Fe2Co2BC (Pm)

The starting structure is that of Co2C (Pnnm), with half of the Co replaced by Fe and half of the C replaced by B in one ordered arrangement.

We optimised the atoms and lattice with plane-wave PBEsol in VASP, keeping the symmetry. For comparison we relaxed it with the machine-learned potential PET-OMat-S.

Computing times, on virtual CPUs of a shared server
Method | k-points | One run
PBEsol (VASP) | 8×13×8 | 3.6 min on 8 CPUs
PET-OMat-S | n/a | under 1 s on 1 CPU
One run is the wall time to compute the 6-atom cell from scratch, at fixed geometry with those k-points, plus any analysis of its bands, orbitals and charges, which differs between methods.

The density of states is a broadened average over interpolated bands, and can be 20% or more from the value at the Fermi level itself. The formation energy's elemental references include diamond-cubic C. The spins were started parallel, and another order may lie lower.

The crystal is monoclinic (Pm). Its primitive cell in extended XYZ format, in Å:
6
Lattice="4.3553 0 -0.0014 0 -2.8403 0 0.0579 0 -4.4709" pbc="T T T"
B 4.341 0 -0.052
C 2.194 -1.42 -2.198
Fe 3.317 0 -2.832
Fe 1.218 -1.42 -3.832
Co 1.12 0 -1.645
Co 3.197 -1.42 -0.623

Property | PBEsol | PET-OMat-S
Formation energy (eV/atom) | −0.026 | −0.003
Spin moment per atom (μB) | 0.72 | n/a
Volume per atom (Å³) | 9.22 | 9.57
Bulk modulus (GPa) | n/a | 216
Density of states at E_F (states/eV per atom) | 0.85 | n/a

It has no band gap in PBEsol, and the states at the Fermi level are mainly Fe d and Co d.

At 0 K, PET-OMat-S finds no imaginary vibration in a supercell of 48 atoms.